BiIn5S2Te7 (Cm)

BiIn5S2Te7 was modelled from BiSb5S2Te7 (Cm; itself made from Sb2Te3 by substitution) by replacing Sb by In.

rVV10: plane-wave DFT (our DFT code), gave the structure
HSE06+D3(BJ): hybrid DFT (our DFT code), at the rVV10 geometry
HISS: hybrid DFT (our DFT code), at the rVV10 geometry

Computing times, on virtual CPUs of a shared AMD EPYC server
Method | k-points | One run
rVV10 (our DFT code) | 7×3×7 | 2.1 min on 2 CPUs
HISS (our DFT code) | 4×2×4 | 88 s on 4 CPUs
HSE06+D3(BJ) (our DFT code) | 4×2×4 | 85 s on 4 CPUs
One run is the wall time to compute the 15-atom cell from scratch, at fixed geometry with those k-points, plus any analysis of its bands, orbitals and charges, which differs between methods.

A machine-learned potential finds that this structure, once disturbed, distorts and gains at least 6 meV per atom. Spin-orbit coupling is left out of the properties listed below, though the crystal holds Bi and Te. The formation energy's elemental references include the S8 molecule. HISS is a doubly range-separated hybrid on PBE, with exact exchange only at middle range. The geometry comes from the rVV10 functional, which tends to make lattice constants too large, by up to about 3%.

The crystal is monoclinic (Cm). Its primitive cell in extended XYZ format, in Å:
15
Lattice="0 4.2509 0 -2.5215 0 9.9861 11.2448 -2.1254 -0.0331" pbc="T T T"
S 7.444 0 6.601
S 1.477 2.125 9.849
In 6.291 2.125 7.703
In 2.469 0 1.789
In 2.238 0 8.181
In 9.786 0 2.394
In -1.479 2.125 7.874
Te 3.665 2.125 6.585
Te 8.521 2.125 3.859
Te -2.227 0 9.87
Te -0.053 0 6.408
Te 4.866 0 3.445
Te 5.562 0 9.96
Te 1.25 2.125 3.399
Bi 6.211 2.125 1.725

At 0 K, rVV10 finds it unstable, with imaginary vibration at the zone centre (down to 50i cm⁻¹).

Property | Method and value
Band gap (eV) | rVV10 gives 0.03, HSE06+D3(BJ) gives 0.54, HISS gives 0.69
Formation energy (eV/atom) | rVV10 gives −0.289
Volume per atom (Å³) | rVV10 gives 31.80
Highest phonon at Γ (cm⁻¹) | rVV10 gives 230

r2SCAN+D3(BJ) in the program VASP has no result, as its relaxation didn't settle in 14 steps.